Computed properties of ScGe3 (Cmcm)

The starting structure is a calculated one from the Alexandria database (agm002184481).

How was it computed?
Our DFT code relaxed the cell in r2SCAN, with our DFT code's soft PAW datasets, plane waves to 500 eV, Gaussian smearing of 0.1 eV. A copy was also relaxed with PBEsol (GPAW), the machine-learned potential MACE-MPA-0 and rVV10 (our DFT code).

Computing times, on virtual CPUs of a shared AMD EPYC server
Method | k-points | One run
r2SCAN (our DFT code) | 9×9×9 | 1.7 min on 1 CPU
r2SCAN (VASP) | 9×9×9 | not given
PBEsol (GPAW) | 9×9×9 | not given
rVV10 (our DFT code) | 9×9×9 | 47 s on 1 CPU
r2SCAN+SOC (our DFT code) | 9×9×9 | 1.8 min on 4 CPUs
HSE06 (our DFT code) | 7×7×7 | 88 s on 8 CPUs
MACE-MPA-0 | n/a | under 1 s on 1 CPU
One run is the wall time to compute the 8-atom cell from scratch, at fixed geometry with those k-points, plus any analysis of its bands, orbitals and charges, which differs between methods.

The density of states is a broadened average over interpolated bands, and can be 20% or more from the value at the Fermi level itself. A review of the runs doubts the density of states from HSE06 (our DFT code), as the k-mesh, or the interpolation on it, may be too coarse.

Where are the atoms?
The crystal is orthorhombic, Cmcm (No. 63), with a = 3.877 Å, b = 19.920 Å, c = 3.828 Å. Its sites are Sc 4c (0, 0.0812, 3/4); Ge 4c (0, 0.5413, 1/4), 4c (0, 0.3133, 1/4), 4c (0, 0.1879, 1/4).

What does the calculation predict?
Property | r2SCAN | PBEsol | MACE-MPA-0 | rVV10
Formation energy (eV/atom) | −0.393 | −0.484 | −0.401 | −0.344
Volume per atom (Å³) | 18.48 | 17.97 | 18.80 | 19.35
Bulk modulus (GPa) | n/a | n/a | 74 | n/a
Density of states at E_F (states/eV per atom) | 0.32 | 0.35 | n/a | 0.36

It has no band gap in r2SCAN, and the states at the Fermi level are mainly Ge p and Sc d. It has none in HSE06 either.

What is known of its stability?
At 0 K, MACE-MPA-0 finds no imaginary vibration in a supercell of 32 atoms.